Relaxed structures: MgPb3S2Se2

One point defect at a time was put into MgPb3S2Se2: S vacancy (next to 6 Pb); Se vacancy (site 1 of 2); Pb vacancy (site 1 of 3). The perfect cell has 32 atoms. Its lattice was held, and the atoms relaxed.

MgPb3S2Se2 (Pmm2), relaxed in PBEsol (VASP):
{"group": "Pmm2", "cell": {"a": 4.108, "b": 5.9, "c": 8.324}, "sites": [["Mg", "1d", 0.5, 0.5, 0.7661], ["Pb", "1a", 0, 0, 0.0005], ["Pb", "1a", 0, 0, 0.4952], ["Pb", "1d", 0.5, 0.5, 0.2484], ["S", "1b", 0, 0.5, 0.9683], ["S", "1c", 0.5, 0, 0.2481], ["Se", "1b", 0, 0.5, 0.5242], ["Se", "1c", 0.5, 0, 0.7492]]}

A neutral S vacancy (next to 6 Pb) in MgPb3S2Se2 (Pmm2), 32-atom cell, relaxed in r2SCAN (VASP):
{"group": "Fmm2", "cell": {"a": 11.923, "b": 16.571, "c": 16.893}, "sites": [["Mg", "8b", 0.25, 0.25, 0.2379], ["Mg", "8d", 0.2494, 0, 0.7387], ["Pb", "8b", 0.25, 0.25, 0.4998], ["Pb", "8c", 0, 0.112, 0.3865], ["Pb", "8c", 0, 0.124, 0.6255], ["Pb", "8c", 0, 0.1256, 0.1252], ["Pb", "8c", 0, 0.1268, 0.8769], ["Pb", "8d", 0.2493, 0, 0.9929], ["S", "4a", 0, 0, 0.9991], ["S", "8c", 0, 0.2484, 0.5014], ["S", "16e", 0.25, 0.1256, 0.6438], ["Se", "4a", 0, 0, 0.2507], ["Se", "4a", 0, 0, 0.7523], ["Se", "8c", 0, 0.2474, 0.7469], ["Se", "16e", 0.2485, 0.1248, 0.3645]]}

A neutral S vacancy (next to 6 Pb) in MgPb3S2Se2 (Pmm2), 32-atom cell, relaxed in PBEsol (VASP):
{"group": "Fmm2", "cell": {"a": 11.801, "b": 16.432, "c": 16.649}, "sites": [["Mg", "8b", 0.25, 0.25, 0.2408], ["Mg", "8d", 0.2498, 0, 0.7412], ["Pb", "8b", 0.25, 0.25, 0.0009], ["Pb", "8c", 0, 0.1157, 0.3852], ["Pb", "8c", 0, 0.1226, 0.6228], ["Pb", "8c", 0, 0.1255, 0.1248], ["Pb", "8c", 0, 0.1259, 0.8773], ["Pb", "8d", 0.25, 0, 0.4986], ["S", "4a", 0, 0, 0.0004], ["S", "8c", 0, 0.2491, 0.5008], ["S", "16e", 0.2497, 0.125, 0.6404], ["Se", "4a", 0, 0, 0.2503], ["Se", "4a", 0, 0, 0.751], ["Se", "8c", 0, 0.2492, 0.7493], ["Se", "16e", 0.2489, 0.1247, 0.3631]]}

A neutral Se vacancy (site 1 of 2) in MgPb3S2Se2 (Pmm2), 32-atom cell, relaxed in r2SCAN (VASP):
{"group": "Fmm2", "cell": {"a": 11.923, "b": 16.571, "c": 16.893}, "sites": [["Mg", "8c", 0, 0.1271, 0.3661], ["Mg", "8c", 0, 0.1369, 0.8572], ["Pb", "8b", 0.25, 0.25, 0.0038], ["Pb", "8b", 0.25, 0.25, 0.25], ["Pb", "8c", 0, 0.106, 0.1234], ["Pb", "8c", 0, 0.1296, 0.6174], ["Pb", "8d", 0.2373, 0, 0.0072], ["Pb", "8d", 0.2419, 0, 0.7545], ["S", "4a", 0, 0, 0.2671], ["S", "4a", 0, 0, 0.787], ["S", "8c", 0, 0.2471, 0.2662], ["S", "16e", 0.2486, 0.123, 0.6253], ["Se", "4a", 0, 0, 0.4864], ["Se", "8c", 0, 0.2484, 0.4865], ["Se", "16e", 0.2443, 0.1262, 0.8763]]}

A neutral Se vacancy (site 1 of 2) in MgPb3S2Se2 (Pmm2), 32-atom cell, relaxed in PBEsol (VASP):
{"group": "Fmm2", "cell": {"a": 11.801, "b": 16.432, "c": 16.649}, "sites": [["Mg", "8c", 0, 0.1259, 0.3671], ["Mg", "8c", 0, 0.136, 0.8578], ["Pb", "8b", 0.25, 0.25, 0.0045], ["Pb", "8b", 0.25, 0.25, 0.2495], ["Pb", "8c", 0, 0.1085, 0.1212], ["Pb", "8c", 0, 0.1279, 0.622], ["Pb", "8d", 0.2367, 0, 0.0066], ["Pb", "8d", 0.2457, 0, 0.7529], ["S", "4a", 0, 0, 0.2661], ["S", "4a", 0, 0, 0.7793], ["S", "8c", 0, 0.2468, 0.2636], ["S", "16e", 0.2492, 0.1235, 0.6265], ["Se", "4a", 0, 0, 0.4868], ["Se", "8c", 0, 0.25, 0.9877], ["Se", "16e", 0.2441, 0.1259, 0.8769]]}

A neutral Pb vacancy (site 1 of 3) in MgPb3S2Se2 (Pmm2), 32-atom cell, relaxed in r2SCAN (VASP):
{"group": "Fmm2", "cell": {"a": 11.923, "b": 16.571, "c": 16.893}, "sites": [["Mg", "16e", 0.2438, 0.1223, 0.1162], ["Pb", "4a", 0, 0, 0.2479], ["Pb", "4a", 0, 0, 0.5007], ["Pb", "4a", 0, 0, 0.7557], ["Pb", "8c", 0, 0.2458, 0.2487], ["Pb", "8c", 0, 0.2466, 0.9998], ["Pb", "16e", 0.2429, 0.1218, 0.8821], ["S", "8b", 0.25, 0.25, 0.0174], ["S", "8c", 0, 0.1242, 0.3742], ["S", "8c", 0, 0.1285, 0.8712], ["S", "8d", 0.2437, 0, 0.5162], ["Se", "8b", 0.25, 0.25, 0.2385], ["Se", "8c", 0, 0.1231, 0.1226], ["Se", "8c", 0, 0.1247, 0.6246], ["Se", "8d", 0.2499, 0, 0.7385]]}

A neutral Pb vacancy (site 1 of 3) in MgPb3S2Se2 (Pmm2), 32-atom cell, relaxed in PBEsol (VASP):
{"group": "Fmm2", "cell": {"a": 11.801, "b": 16.432, "c": 16.649}, "sites": [["Mg", "16e", 0.245, 0.1228, 0.1171], ["Pb", "4a", 0, 0, 0.2483], ["Pb", "4a", 0, 0, 0.5001], ["Pb", "4a", 0, 0, 0.7566], ["Pb", "8c", 0, 0.2454, 0.2488], ["Pb", "8c", 0, 0.2467, 0.999], ["Pb", "16e", 0.2435, 0.1219, 0.8826], ["S", "8b", 0.25, 0.25, 0.0158], ["S", "8c", 0, 0.1239, 0.3746], ["S", "8c", 0, 0.1288, 0.8714], ["S", "8d", 0.2441, 0, 0.5151], ["Se", "8b", 0.25, 0.25, 0.2383], ["Se", "8c", 0, 0.1223, 0.1217], ["Se", "8c", 0, 0.1247, 0.625], ["Se", "8d", 0.2498, 0, 0.7388]]}
